Orthorhombic CoPt3Cu5 from first principles

CoPt3Cu5 was built from Pd4Cu5 (I4/mmm) by replacing Pd by Co, then replacing 75% of the Co by Pt in an ordered pattern. The last r2SCAN run on this cell left a force of 0.14 eV/Å, so it isn't at rest in the electronic state that this run found.

Method
We optimised the atoms and lattice with plane-wave r2SCAN in VASP, keeping the symmetry. For comparison we relaxed it with PBEsol (VASP) and the machine-learned potential MACE-MPA-0.

Computing times, on virtual CPUs of a shared Intel Xeon server
Method | k-points | One run
r2SCAN (VASP) | 9×9×9 | not given
r2SCAN (GPAW) | 9×9×9 | 31 min on 8 CPUs
PBEsol (VASP) | 9×9×9 | not given
MACE-MPA-0 | n/a | under 1 s on 1 CPU
PBEsol+DMFT (w2dynamics) | 10×10×10 | not given
One run is the wall time to compute the 9-atom cell from scratch, at fixed geometry with those k-points, plus any analysis of its bands, orbitals and charges, which differs between methods. DMFT's k-points and times are for primitive cells, which can have fewer atoms, and one run covers its bands and all the iterations of its loop.

r2SCAN tends to overstate a metal's moments. The density of states is a broadened average over interpolated bands, and can be 20% or more from the value at the Fermi level itself. The spins were started parallel, and another order may lie lower.

Structure
{"space_group": "Fmm2 (No. 42)", "abc_angstrom": [3.72, 11.307, 11.079], "angles": [90, 90, 90], "sites": [["Cu", "4a", 0, 0, 0.0007], ["Cu", "8c", 0, 0.1702, 0.1694], ["Cu", "8c", 0, 0.3308, 0.3316], ["Pt", "4a", 0, 0, 0.322], ["Co", "4a", 0, 0, 0.6661], ["Pt", "8c", 0, 0.3391, 0.0046]]}

Properties
Property | r2SCAN | PBEsol | MACE-MPA-0
Formation energy (eV/atom) | −0.098 | −0.041 | −0.065
Spin moment per atom (μB) | 0.30 | 0.28 | n/a
Volume per atom (Å³) | 12.94 | 12.66 | 13.28
Bulk modulus (GPa) | n/a | n/a | 166
Density of states within 0.4 eV of E_F (states/eV per atom) | 0.48 | 0.81 | n/a

It has no band gap in r2SCAN, and the states at the Fermi level are mainly Pt d, Cu d and Co d. Dynamical mean-field theory (PBEsol+DMFT in w2dynamics; U = 7.3 eV and J = 0.88 eV on Co d) describes the paramagnet at 600 K. Such results depend on U and J. The paramagnet is a bad metal, in which d electrons of Co scatter too strongly to form quasiparticles, so it has no mass enhancement. It has unscreened d moments of up to 1.7 μB.

Stability
At 0 K, MACE-MPA-0 finds no imaginary vibration in a supercell of 72 atoms. Its r2SCAN energy of mixing from Co4Cu5 and Pt4Cu5 in the I4/mmm structure is −51 meV/atom.